Ga5P4As (I-4)

The starting structure is that of GaP (F-43m), with 1/5 of the P replaced by As in one ordered arrangement.

PBE: plane-wave DFT (VASP), gave the structure
HSE06@PBE: hybrid DFT (GPAW), at the PBE geometry
PET-OMat-S+D3(BJ): machine-learned potential, relaxed for itself

Computing times, on virtual CPUs of a shared server
Method | k-points | One run
PBE (VASP) | 5×5×5 | not given
rSCAN (GPAW) | 5×5×5 | 3.3 min on 2 CPUs
HSE06@PBE (GPAW) | 3×3×3 | 45 s on 2 CPUs
PET-OMat-S+D3(BJ) | n/a | under 1 s on 1 CPU
One run is the wall time to compute the 10-atom cell from scratch, at fixed geometry with those k-points, plus any analysis of its bands, orbitals and charges, which differs between methods.

The formation energy's elemental references include orthorhombic P.

data_Ga5P4As
_symmetry_space_group_name_H-M 'I-4'
_symmetry_Int_Tables_number 82
_cell_length_a 8.776
_cell_length_b 8.776
_cell_length_c 5.551
_cell_angle_alpha 90
_cell_angle_beta 90
_cell_angle_gamma 90
loop_
_atom_site_label
_atom_site_fract_x
_atom_site_fract_y
_atom_site_fract_z
P1 0.4001 0.1982 0.0002
Ga1 0.2047 0.1025 0.2583
Ga2 0 0.5 0.25
As1 0 0 0

Property | Method and value
Band gap (eV) | PBE gives 1.29, HSE06@PBE gives 2.10
Formation energy (eV/atom) | PBE gives −0.405, PET-OMat-S+D3(BJ) gives −0.380
Volume per atom (Å³) | PBE gives 21.38, PET-OMat-S+D3(BJ) gives 20.68
Bulk modulus (GPa) | PET-OMat-S+D3(BJ) gives 78
Harmonic-mean electron mass (m_e) | PBE gives 0.083

In PBE the gap is direct; the conduction edge is mainly Ga s and P s. Local-orbital optB88-vdW in the program CP2K has no result, as it failed a test of convergence.

The measured band gap is 2.2 eV at 300 K (quoted by Dudarev, 2023; on samples of about this composition whose sites are disordered), while HSE06@PBE gives 2.10 eV.

At 0 K, PET-OMat-S+D3(BJ) finds no imaginary vibration in a supercell of 80 atoms.